Crystal record: Dy2NiAl7 (I41md)

The starting structure is that of La2NiAl7 (Imm2), with La replaced by Dy.

Method
VASP relaxed the atoms and the lattice in PBE, with PBE PAW potentials (Al, Ni_pv, Dy_3), a 520 eV cutoff, Gaussian smearing of 0.1 eV and 5×5×5 k-points along the computed cell's own vectors. The spins are collinear and spin–orbit coupling is left out, so no moment has an orbital part. An atom's moment is the part within a sphere round it, so the atoms' moments needn't add up to the cell's.

Computing times, on virtual CPUs of a shared server
Method | k-points | Work | Runs | Total CPU time
PBE (VASP) | 5×5×5 | 1 cell of 20 atoms, relaxed | 4 | 58 min
A total includes any relaxation, mostly from another method's geometry, and further runs for band edges, spin states, other properties or references, whose cells and meshes can differ.

The 4f electrons of Dy are frozen in the core, as in Dy³⁺, so no computed moment includes theirs. By Hund's rules the free ion has 10 μB, from spin and orbit together, and a crystal's field can lower that. The PBE formation energy is against the pure elements, each relaxed by the same method, and has no fitted corrections. In a test on known compounds, such values lay typically 0.05 eV per atom from measured enthalpies, and over 0.18 in one case of ten. It doesn't show whether the crystal is stable against other compounds.

Structure
The crystal is tetragonal (I41md). Its 20-atom cell in POSCAR format:
Dy2NiAl7
1.0
-5.878 0 0
0 5.878 0
2.939 -2.939 -10.8753
Al Ni Dy
14 2 4
Direct
0.2059 0.2059 0.4118
0.8066 0.8066 0.6132
0.1394 0.1261 0.7451
0.6057 0.619 0.7451
0.1394 0.619 0.7451
0.6057 0.1261 0.7451
0.3761 0.3557 0.2451
0.869 0.8894 0.2451
0.3761 0.8894 0.2451
0.869 0.3557 0.2451
0.6933 0.6933 0.3867
0.0566 0.5566 0.1132
0.4559 0.9559 0.9118
0.9433 0.4433 0.8867
0.3122 0.3122 0.6244
0.5622 0.0622 0.1244
0.9985 0.9985 0.997
0.5006 0.5006 0.0012
0.7506 0.2506 0.5012
0.2485 0.7485 0.497

Spin moments in μB, without the 4f electrons of Dy, in the same order of atoms:
PBE: 0.00 0.00 0.00 0.00 0.00 0.00 0.00 0.00 0.00 0.00 0.00 0.00 0.00 0.00 0.00 0.00 0.00 0.00 0.00 0.00

Results
Net spin moment of the 20-atom cell, without the 4f electrons of Dy: PBE gives 0.00 μB
Formation energy: PBE gives −0.426 eV/atom
Volume: PBE gives 18.79 Å³ per atom

In PBE the state given has no atom with a moment of 0.1 μB or more, and no gap or one of under 0.1 eV. Its spins started with sizes of 1.5 μB on Ni. The crystal was first relaxed from a start with parallel spins, and one other pattern of signs was then tried at that geometry. That ended with much the same moments as the first. An order that wasn't tried may lie lower. The relaxation kept the symmetry of the atoms and their starting spins. Any distortions of under 0.02 Å were then averaged out. The crystal started in the space group Imm2 and ended in I41md.